Relaxed structures: RbSe

In RbSe, a fraction x of the Se atoms was replaced by Te. Every composition used one cell of 12 atoms with 6 of these sites, and the atoms and the lattice relaxed.

RbSe (P-62m), relaxed in HSE06 (VASP):
{"group": "P-62m", "cell": {"a": 9.349, "c": 6.33}, "sites": [["Rb", "3f", 0, 0.312, 0], ["Rb", "3g", 0, 0.647, 0.5], ["Se", "2e", 0, 0, 0.3111], ["Se", "4h", "1/3", "2/3", 0.19]]}

RbSe (P-62m), relaxed in PBEsol (VASP):
{"group": "P-62m", "cell": {"a": 9.303, "c": 5.993}, "sites": [["Rb", "3f", 0, 0.3172, 0], ["Rb", "3g", 0, 0.6514, 0.5], ["Se", "2e", 0, 0, 0.2986], ["Se", "4h", "1/3", "2/3", 0.2025]]}

RbSe (P-62m), relaxed in r2SCAN (VASP):
{"group": "P-62m", "cell": {"a": 9.347, "c": 6.248}, "sites": [["Rb", "3f", 0, 0.3127, 0], ["Rb", "3g", 0, 0.6475, 0.5], ["Se", "2e", 0, 0, 0.3074], ["Se", "4h", "1/3", "2/3", 0.1938]]}

RbSe (P-62m), relaxed in vdW-DF2 (VASP):
{"group": "P-62m", "cell": {"a": 9.472, "c": 6.449}, "sites": [["Rb", "3f", 0, 0.3107, 0], ["Rb", "3g", 0, 0.6452, 0.5], ["Se", "2e", 0, 0, 0.3053], ["Se", "4h", "1/3", "2/3", 0.1967]]}

Rb6TeSe5 (P31m), relaxed in PBEsol (VASP):
{"group": "P31m", "cell": {"a": 9.444, "c": 6.007}, "sites": [["Rb", "3c", 0, 0.3268, 0.9907], ["Rb", "3c", 0, 0.6457, 0.5051], ["Se", "1a", 0, 0, 0.7277], ["Se", "2b", "1/3", "2/3", 0.2003], ["Se", "2b", "1/3", "2/3", 0.7959], ["Te", "1a", 0, 0, 0.2923]]}

Rb6TeSe5 (P31m), relaxed in vdW-DF2 (VASP):
{"group": "P31m", "cell": {"a": 9.604, "c": 6.508}, "sites": [["Rb", "3c", 0, 0.3199, 0.9915], ["Rb", "3c", 0, 0.6383, 0.5036], ["Se", "1a", 0, 0, 0.7188], ["Se", "2b", "1/3", "2/3", 0.1932], ["Se", "2b", "1/3", "2/3", 0.8025], ["Te", "1a", 0, 0, 0.3048]]}

Rb3Te2Se (P3), relaxed in PBEsol (VASP):
{"group": "P3", "cell": {"a": 9.78, "c": 6.154}, "sites": [["Rb", "3d", 0.3198, 0.0023, 0.9975], ["Rb", "3d", 0.3469, 0.3369, 0.4972], ["Se", "1a", 0, 0, 0.7199], ["Se", "1c", "2/3", "1/3", 0.216], ["Te", "1a", 0, 0, 0.2949], ["Te", "1b", "1/3", "2/3", 0.2312], ["Te", "1b", "1/3", "2/3", 0.7637], ["Te", "1c", "2/3", "1/3", 0.7903]]}

Rb3Te2Se (P3), relaxed in r2SCAN (VASP):
{"group": "P3", "cell": {"a": 9.808, "c": 6.536}, "sites": [["Rb", "3d", 0.3134, 0.0038, 0.9976], ["Rb", "3d", 0.3529, 0.3431, 0.4969], ["Se", "1a", 0, 0, 0.7086], ["Se", "1c", "2/3", "1/3", 0.2008], ["Te", "1a", 0, 0, 0.311], ["Te", "1b", "1/3", "2/3", 0.2126], ["Te", "1b", "1/3", "2/3", 0.7816], ["Te", "1c", "2/3", "1/3", 0.8017]]}

Rb3Te2Se (P3), relaxed in vdW-DF2 (VASP):
{"group": "P3", "cell": {"a": 9.905, "c": 6.77}, "sites": [["Rb", "3d", 0.3107, 0.0034, 0.9973], ["Rb", "3d", 0.3558, 0.3453, 0.4962], ["Se", "1a", 0, 0, 0.7105], ["Se", "1c", "2/3", "1/3", 0.2037], ["Te", "1a", 0, 0, 0.311], ["Te", "1b", "1/3", "2/3", 0.2127], ["Te", "1b", "1/3", "2/3", 0.7801], ["Te", "1c", "2/3", "1/3", 0.8015]]}

Rb6Te5Se (P31m), relaxed in PBEsol (VASP):
{"group": "P31m", "cell": {"a": 9.871, "c": 6.207}, "sites": [["Rb", "3c", 0, 0.3169, 0.9911], ["Rb", "3c", 0, 0.6632, 0.5065], ["Se", "1a", 0, 0, 0.7145], ["Te", "1a", 0, 0, 0.2929], ["Te", "2b", "1/3", "2/3", 0.2303], ["Te", "2b", "1/3", "2/3", 0.7697]]}

Rb6Te5Se (P31m), relaxed in r2SCAN (VASP):
{"group": "P31m", "cell": {"a": 9.898, "c": 6.611}, "sites": [["Rb", "3c", 0, 0.3091, 0.9914], ["Rb", "3c", 0, 0.657, 0.5054], ["Se", "1a", 0, 0, 0.7029], ["Te", "1a", 0, 0, 0.3093], ["Te", "2b", "1/3", "2/3", 0.2121], ["Te", "2b", "1/3", "2/3", 0.7866]]}

Rb6Te5Se (P31m), relaxed in vdW-DF2 (VASP):
{"group": "P31m", "cell": {"a": 9.99, "c": 6.856}, "sites": [["Rb", "3c", 0, 0.3066, 0.9915], ["Rb", "3c", 0, 0.6545, 0.5046], ["Se", "1a", 0, 0, 0.7047], ["Te", "1a", 0, 0, 0.3091], ["Te", "2b", "1/3", "2/3", 0.2128], ["Te", "2b", "1/3", "2/3", 0.7861]]}

RbTe (P-62m), relaxed in HSE06 (VASP):
{"group": "P-62m", "cell": {"a": 10.048, "c": 6.657}, "sites": [["Rb", "3f", 0, 0.3191, 0], ["Rb", "3g", 0, 0.6531, 0.5], ["Te", "2e", 0, 0, 0.291], ["Te", "4h", "1/3", "2/3", 0.2099]]}

RbTe (P-62m), relaxed in PBEsol (VASP):
{"group": "P-62m", "cell": {"a": 9.987, "c": 6.229}, "sites": [["Rb", "3f", 0, 0.3266, 0], ["Rb", "3g", 0, 0.6601, 0.5], ["Te", "2e", 0, 0, 0.2712], ["Te", "4h", "1/3", "2/3", 0.2297]]}

RbTe (P-62m), relaxed in vdW-DF2 (VASP):
{"group": "P-62m", "cell": {"a": 10.109, "c": 6.907}, "sites": [["Rb", "3f", 0, 0.3168, 0], ["Rb", "3g", 0, 0.6508, 0.5], ["Te", "2e", 0, 0, 0.2895], ["Te", "4h", "1/3", "2/3", 0.2123]]}
